Relaxed structures: BiInS3

Films of BiInS3 with (001) faces were cut to different thicknesses. Each has the bulk's composition, and bare surfaces. Indices refer to the conventional cell of the ordered crystal (Pnma). The in-plane lattice was held at the bulk's, and all atoms relaxed.

BiInS3 (Pnma), relaxed in PBEsol:
{"group": "Pnma", "cell": {"a": 9.31, "b": 3.904, "c": 12.985}, "sites": [["Bi", "4c", 0.0143, 0.25, 0.8463], ["In", "4c", 0.1576, 0.25, 0.4568], ["S", "4c", 0.0043, 0.75, 0.3839], ["S", "4c", 0.1599, 0.25, 0.0246], ["S", "4c", 0.1932, 0.75, 0.7904]]}

BiInS3 (Pnma), relaxed in r2SCAN+SOC:
{"group": "Pnma", "cell": {"a": 9.427, "b": 3.925, "c": 13.37}, "sites": [["Bi", "4c", 0.0224, 0.25, 0.8497], ["In", "4c", 0.1523, 0.25, 0.4564], ["S", "4c", 0.0013, 0.75, 0.3857], ["S", "4c", 0.1631, 0.25, 0.0207], ["S", "4c", 0.1959, 0.75, 0.7941]]}

The (001) surface of BiInS3 (Pnma), 6.5 Å film, relaxed in HSE06:
10
Lattice="9.4299 0 0 0 3.9281 0 0 0 18.4419" pbc="T T F"
S 2.932 0.982 6.519
Bi 4.522 2.946 7.418
S 9.192 2.946 7.685
In 1.207 0.982 8.397
S 6.261 0.982 8.915
S 3.169 2.946 9.527
In 8.223 2.946 10.044
S 0.238 0.982 10.757
Bi 4.908 0.982 11.024
S 6.498 2.946 11.923

The (001) surface of BiInS3 (Pnma), 6.5 Å film, relaxed in PBEsol:
10
Lattice="9.3101 0 0 0 3.9042 0 0 0 18.4419" pbc="T T F"
S 2.908 0.976 6.498
Bi 4.509 2.928 7.421
S 9.06 2.928 7.67
In 1.208 0.976 8.404
S 6.205 0.976 8.918
S 3.105 2.928 9.524
In 8.102 2.928 10.038
S 0.25 0.976 10.772
Bi 4.801 0.976 11.02
S 6.402 2.928 11.944

The (001) surface of BiInS3 (Pnma), 6.5 Å film, relaxed in r2SCAN:
10
Lattice="9.4253 0 0 0 3.929 0 0 0 18.4419" pbc="T T F"
S 2.934 0.982 6.484
Bi 4.527 2.947 7.391
S 9.207 2.947 7.668
In 1.227 0.982 8.418
S 6.274 0.982 8.932
S 3.152 2.947 9.51
In 8.198 2.947 10.024
S 0.219 0.982 10.774
Bi 4.899 0.982 11.051
S 6.491 2.947 11.958

The (001) surface of BiInS3 (Pnma), 6.5 Å film, relaxed in r2SCAN+SOC:
10
Lattice="9.4311 0 0 0 3.9236 0 0 0 18.4419" pbc="T T F"
S 2.923 0.981 6.455
Bi 4.506 2.943 7.367
S 9.227 2.943 7.661
In 1.238 0.981 8.433
S 6.296 0.981 8.956
S 3.135 2.943 9.486
In 8.193 2.943 10.009
S 0.204 0.981 10.781
Bi 4.925 0.981 11.075
S 6.508 2.943 11.987

The (001) surface of BiInS3 (Pnma), 13.0 Å film, relaxed in HSE06:
20
Lattice="9.4299 0 0 0 3.9281 0 0 0 24.9336" pbc="T T F"
S 2.978 0.982 6.414
Bi 4.524 2.946 7.346
S 9.311 2.946 7.544
In 1.299 0.982 8.359
S 6.242 0.982 8.877
S 3.148 2.946 9.454
In 8.08 2.946 9.755
S 0.066 0.982 10.625
Bi 4.932 0.982 11.122
S 6.568 2.946 11.84
S 1.853 2.946 13.093
Bi 0.217 0.982 13.812
S 4.781 0.982 14.309
In 3.365 2.946 15.179
S 7.863 2.946 15.479
S 1.527 0.982 16.056
In 6.014 0.982 16.574
S 4.596 2.946 17.389
Bi 9.239 2.946 17.588
S 7.693 0.982 18.52

The (001) surface of BiInS3 (Pnma), 13.0 Å film, relaxed in PBEsol:
20
Lattice="9.3101 0 0 0 3.9042 0 0 0 24.9336" pbc="T T F"
S 2.961 0.976 6.482
Bi 4.517 2.928 7.448
S 9.201 2.928 7.618
In 1.321 0.976 8.447
S 6.163 0.976 8.952
S 3.1 2.928 9.563
In 7.932 2.928 9.81
S 0.052 0.976 10.705
Bi 4.809 0.976 11.25
S 6.494 2.928 11.943
S 1.839 2.928 12.99
Bi 0.154 0.976 13.683
S 4.707 0.976 14.228
In 3.277 2.928 15.124
S 7.755 2.928 15.37
S 1.508 0.976 15.982
In 5.976 0.976 16.487
S 4.546 2.928 17.315
Bi 9.172 2.928 17.486
S 7.616 0.976 18.452

The (001) surface of BiInS3 (Pnma), 13.0 Å film, relaxed in r2SCAN:
20
Lattice="9.4253 0 0 0 3.929 0 0 0 24.9336" pbc="T T F"
S 2.983 0.982 6.405
Bi 4.532 2.947 7.355
S 9.321 2.947 7.555
In 1.325 0.982 8.39
S 6.243 0.982 8.91
S 3.132 2.947 9.474
In 8.044 2.947 9.749
S 0.046 0.982 10.65
Bi 4.92 0.982 11.208
S 6.581 2.947 11.895
S 1.869 2.947 13.038
Bi 0.207 0.982 13.726
S 4.758 0.982 14.284
In 3.332 2.947 15.184
S 7.844 2.947 15.46
S 1.53 0.982 16.024
In 6.038 0.982 16.543
S 4.608 2.947 17.378
Bi 9.245 2.947 17.579
S 7.695 0.982 18.528

The (001) surface of BiInS3 (Pnma), 13.0 Å film, relaxed in r2SCAN+SOC:
20
Lattice="9.4311 0 0 0 3.9236 0 0 0 24.9336" pbc="T T F"
S 2.967 0.981 6.352
Bi 4.514 2.943 7.305
S 9.323 2.943 7.522
In 1.322 0.981 8.364
S 6.257 0.981 8.9
S 3.117 2.943 9.423
In 8.056 2.943 9.725
S 0.052 0.981 10.626
Bi 4.947 0.981 11.19
S 6.601 2.943 11.892
S 1.885 2.943 13.042
Bi 0.232 0.981 13.744
S 4.767 0.981 14.307
In 3.341 2.943 15.209
S 7.833 2.943 15.511
S 1.542 0.981 16.034
In 6.037 0.981 16.569
S 4.607 2.943 17.411
Bi 9.229 2.943 17.628
S 7.683 0.981 18.582

The (001) surface of BiInS3 (Pnma), 19.5 Å film, relaxed in HSE06:
30
Lattice="9.4299 0 0 0 3.9281 0 0 0 31.4253" pbc="T T F"
S 2.93 0.982 6.34
Bi 4.475 2.946 7.268
S 9.265 2.946 7.479
In 1.254 0.982 8.293
S 6.2 0.982 8.8
S 3.098 2.946 9.377
In 8.03 2.946 9.687
S 0.016 0.982 10.561
Bi 4.881 0.982 11.041
S 6.512 2.946 11.767
S 1.829 2.946 13.007
Bi 0.212 0.982 13.738
S 4.694 0.982 14.196
In 3.287 2.946 15.135
S 7.908 2.946 15.424
S 1.522 0.982 16.001
In 6.143 0.982 16.29
S 4.736 2.946 17.229
Bi 9.217 2.946 17.688
S 7.601 0.982 18.418
S 2.918 0.982 19.658
Bi 4.549 2.946 20.384
S 9.414 2.946 20.864
In 1.4 0.982 21.739
S 6.332 0.982 22.049
S 3.23 2.946 22.626
In 8.176 2.946 23.132
S 0.165 0.982 23.946
Bi 4.955 0.982 24.157
S 6.5 2.946 25.086

The (001) surface of BiInS3 (Pnma), 19.5 Å film, relaxed in PBEsol:
30
Lattice="9.3101 0 0 0 3.9042 0 0 0 31.4253" pbc="T T F"
S 2.893 0.976 6.484
Bi 4.453 2.928 7.444
S 9.133 2.928 7.631
In 1.255 0.976 8.454
S 6.104 0.976 8.947
S 3.034 2.928 9.559
In 7.868 2.928 9.826
S 9.3 0.976 10.721
Bi 4.735 0.976 11.234
S 6.413 2.928 11.946
S 1.811 2.928 12.994
Bi 0.14 0.976 13.703
S 4.602 0.976 14.212
In 3.18 2.928 15.168
S 7.829 2.928 15.39
S 1.481 0.976 16.036
In 6.13 0.976 16.257
S 4.708 2.928 17.214
Bi 9.17 2.928 17.722
S 7.499 0.976 18.431
S 2.897 0.976 19.479
Bi 4.575 2.928 20.191
S 0.01 2.928 20.704
In 1.442 0.976 21.599
S 6.276 0.976 21.866
S 3.206 2.928 22.478
In 8.055 2.928 22.971
S 0.177 0.976 23.794
Bi 4.857 0.976 23.981
S 6.417 2.928 24.942

The (001) surface of BiInS3 (Pnma), 19.5 Å film, relaxed in r2SCAN:
30
Lattice="9.4253 0 0 0 3.929 0 0 0 31.4253" pbc="T T F"
S 2.924 0.982 6.339
Bi 4.478 2.947 7.282
S 9.263 2.947 7.496
In 1.267 0.982 8.327
S 6.193 0.982 8.834
S 3.079 2.947 9.403
In 7.995 2.947 9.695
S 9.422 0.982 10.594
Bi 4.86 0.982 11.119
S 6.517 2.947 11.826
S 1.839 2.947 12.98
Bi 0.193 0.982 13.693
S 4.676 0.982 14.198
In 3.252 2.947 15.153
S 7.907 2.947 15.42
S 1.518 0.982 16.006
In 6.173 0.982 16.272
S 4.749 2.947 17.228
Bi 9.232 2.947 17.733
S 7.586 0.982 18.445
S 2.909 0.982 19.599
Bi 4.566 2.947 20.306
S 0.004 2.947 20.831
In 1.43 0.982 21.73
S 6.347 0.982 22.022
S 3.232 2.947 22.591
In 8.158 2.947 23.098
S 0.162 0.982 23.93
Bi 4.947 0.982 24.143
S 6.501 2.947 25.086

The (001) surface of BiInS3 (Pnma), 19.5 Å film, relaxed in r2SCAN+SOC:
30
Lattice="9.4311 0 0 0 3.9236 0 0 0 31.4253" pbc="T T F"
S 2.911 0.981 6.258
Bi 4.462 2.943 7.205
S 9.269 2.943 7.434
In 1.267 0.981 8.273
S 6.212 0.981 8.796
S 3.068 2.943 9.324
In 8.011 2.943 9.642
S 0.006 0.981 10.542
Bi 4.892 0.981 11.073
S 6.54 2.943 11.793
S 1.855 2.943 12.956
Bi 0.217 0.981 13.685
S 4.694 0.981 14.19
In 3.269 2.943 15.141
S 7.898 2.943 15.44
S 1.533 0.981 15.986
In 6.162 0.981 16.285
S 4.738 2.943 17.235
Bi 9.215 2.943 17.74
S 7.576 0.981 18.469
S 2.891 0.981 19.632
Bi 4.539 2.943 20.353
S 9.425 2.943 20.883
In 1.42 0.981 21.784
S 6.363 0.981 22.101
S 3.219 2.943 22.629
In 8.164 2.943 23.152
S 0.162 0.981 23.991
Bi 4.969 0.981 24.221
S 6.52 2.943 25.168
